Relaxed structures: KNa2Sb

In KNa2Sb, every Sb atom was replaced by P or As. Each began in the structure of KNa2Sb, and the atoms and the lattice relaxed within its symmetry.

KNa2Sb (Fm-3m), relaxed in r2SCAN (VASP):
{"group": "Fm-3m", "cell": {"a": 7.707}, "sites": [["K", "4a", 0, 0, 0], ["Na", "8c", 0.25, 0.25, 0.25], ["Sb", "4b", 0, 0, 0.5]]}

KNa2Sb (Fm-3m), relaxed in PBEsol (Quantum ESPRESSO):
{"group": "Fm-3m", "cell": {"a": 7.666}, "sites": [["K", "4a", 0, 0, 0], ["Na", "8c", 0.25, 0.25, 0.25], ["Sb", "4b", 0, 0, 0.5]]}

KNa2Sb (Fm-3m), relaxed in HSE06 (VASP):
{"group": "Fm-3m", "cell": {"a": 7.726}, "sites": [["K", "4a", 0, 0, 0], ["Na", "8c", 0.25, 0.25, 0.25], ["Sb", "4b", 0, 0, 0.5]]}

KNa2Sb (Fm-3m), relaxed in HSE12 (VASP):
{"group": "Fm-3m", "cell": {"a": 7.717}, "sites": [["K", "4a", 0, 0, 0], ["Na", "8c", 0.25, 0.25, 0.25], ["Sb", "4b", 0, 0, 0.5]]}

KNa2P (Fm-3m), relaxed in r2SCAN (VASP):
{"group": "Fm-3m", "cell": {"a": 7.166}, "sites": [["K", "4a", 0, 0, 0], ["Na", "8c", 0.25, 0.25, 0.25], ["P", "4b", 0, 0, 0.5]]}

KNa2P (Fm-3m), relaxed in rSCAN (GPAW):
{"group": "Fm-3m", "cell": {"a": 7.174}, "sites": [["K", "4a", 0, 0, 0], ["Na", "8c", 0.25, 0.25, 0.25], ["P", "4b", 0, 0, 0.5]]}

KNa2P (Fm-3m), relaxed in HSE12 (VASP):
{"group": "Fm-3m", "cell": {"a": 7.177}, "sites": [["K", "4a", 0, 0, 0], ["Na", "8c", 0.25, 0.25, 0.25], ["P", "4b", 0, 0, 0.5]]}

KNa2As (Fm-3m), relaxed in r2SCAN (VASP):
{"group": "Fm-3m", "cell": {"a": 7.32}, "sites": [["As", "4b", 0, 0, 0.5], ["K", "4a", 0, 0, 0], ["Na", "8c", 0.25, 0.25, 0.25]]}

KNa2As (Fm-3m), relaxed in rSCAN (GPAW):
{"group": "Fm-3m", "cell": {"a": 7.342}, "sites": [["As", "4b", 0, 0, 0.5], ["K", "4a", 0, 0, 0], ["Na", "8c", 0.25, 0.25, 0.25]]}

KNa2As (Fm-3m), relaxed in HSE06 (VASP):
{"group": "Fm-3m", "cell": {"a": 7.357}, "sites": [["As", "4b", 0, 0, 0.5], ["K", "4a", 0, 0, 0], ["Na", "8c", 0.25, 0.25, 0.25]]}

KNa2As (Fm-3m), relaxed in HSE12 (VASP):
{"group": "Fm-3m", "cell": {"a": 7.337}, "sites": [["As", "4b", 0, 0, 0.5], ["K", "4a", 0, 0, 0], ["Na", "8c", 0.25, 0.25, 0.25]]}

KNa2As (Fm-3m), held on the lattice of KNa2Sb, relaxed in r2SCAN (VASP):
{"group": "Fm-3m", "cell": {"a": 7.708}, "sites": [["As", "4b", 0, 0, 0.5], ["K", "4a", 0, 0, 0], ["Na", "8c", 0.25, 0.25, 0.25]]}

KNa2As (Fm-3m), held on the lattice of KNa2Sb, relaxed in PBEsol (Quantum ESPRESSO):
{"group": "Fm-3m", "cell": {"a": 7.666}, "sites": [["As", "4b", 0, 0, 0.5], ["K", "4a", 0, 0, 0], ["Na", "8c", 0.25, 0.25, 0.25]]}

KNa2As (Fm-3m), held on the lattice of KNa2Sb, relaxed in LDA (GPAW):
{"group": "Fm-3m", "cell": {"a": 7.515}, "sites": [["As", "4b", 0, 0, 0.5], ["K", "4a", 0, 0, 0], ["Na", "8c", 0.25, 0.25, 0.25]]}

KNa2As (Fm-3m), held on the lattice of KNa2Sb, relaxed in rSCAN (GPAW):
{"group": "Fm-3m", "cell": {"a": 7.729}, "sites": [["As", "4b", 0, 0, 0.5], ["K", "4a", 0, 0, 0], ["Na", "8c", 0.25, 0.25, 0.25]]}

KNa2As (Fm-3m), held on the lattice of KNa2Sb, relaxed in HSE06 (VASP):
{"group": "Fm-3m", "cell": {"a": 7.726}, "sites": [["As", "4b", 0, 0, 0.5], ["K", "4a", 0, 0, 0], ["Na", "8c", 0.25, 0.25, 0.25]]}

KNa2As (Fm-3m), held on the lattice of KNa2Sb, relaxed in HSE12 (VASP):
{"group": "Fm-3m", "cell": {"a": 7.717}, "sites": [["As", "4b", 0, 0, 0.5], ["K", "4a", 0, 0, 0], ["Na", "8c", 0.25, 0.25, 0.25]]}
